NbRe3Se6Te2 (P3m1)

This crystal was derived from NbMo3Se6Te2 (P3m1; itself made from MoSe2 by substitution) by replacing Mo by Re.

Method
VASP relaxed the cell in r2SCAN+D3(BJ), with PBE PAW potentials (Se, Nb_sv, Te, Re), a 450 eV cutoff, Gaussian smearing of 0.1 eV. That geometry also served for the hybrid HSE06+D3(BJ) (VASP).

Computing times, on virtual CPUs of a shared AMD EPYC server
Method | k-points | One run
r2SCAN+D3(BJ) (VASP) | 10×10×1 | not given
r2SCAN+D3(BJ) (GPAW) | 10×10×1 | 3.2 min on 8 CPUs
OFR2 (VASP) | 10×10×1 | not given
HSE06+D3(BJ) (VASP) | 10×10×1 | not given
One run is the wall time to compute the 12-atom cell from scratch, at fixed geometry with those k-points, plus any analysis of its bands, orbitals and charges, which differs between methods. HSE06+D3(BJ) (VASP) takes its exact exchange from every second k-point along each axis.

A machine-learned potential finds that this structure, once disturbed, distorts and gains at least 50 meV per atom. HSE06+D3(BJ) tends to make a metal's bands too wide and its moments too large, so a GGA is often nearer to measurement. The density of states is a broadened average over interpolated bands, and can be 20% or more from the value at the Fermi level itself.

Structure
data_NbRe3Se6Te2
_symmetry_space_group_name_H-M 'P3m1'
_symmetry_Int_Tables_number 156
_cell_length_a 3.47
_cell_length_b 3.47
_cell_length_c 25.5
_cell_angle_alpha 90
_cell_angle_beta 90
_cell_angle_gamma 120
loop_
_atom_site_label
_atom_site_fract_x
_atom_site_fract_y
_atom_site_fract_z
Se1 0.3333 0.6667 0.4399
Se2 0.3333 0.6667 0.3199
Se3 0.6667 0.3333 0.0636
Se4 0.6667 0.3333 0.6885
Se5 0.3333 0.6667 0.8076
Se6 0.6667 0.3333 0.5589
Nb1 0.3333 0.6667 0.6237
Re1 0.6667 0.3333 0.3796
Re2 0.3333 0.6667 0.1225
Re3 0.6667 0.3333 0.867
Te1 0.6667 0.3333 0.1923
Te2 0.3333 0.6667 0.9365

Properties
Property | Method and value
Formation energy (eV/atom) | r2SCAN+D3(BJ) gives −0.270
Volume per atom (Å³) | r2SCAN+D3(BJ) gives 22.16
Density of states within 0.4 eV of E_F (states/eV per atom) | r2SCAN+D3(BJ) gives 0.74, HSE06+D3(BJ) gives 0.49

It has no band gap in r2SCAN+D3(BJ), and the states at the Fermi level are mainly Re d. It has none in HSE06+D3(BJ) either.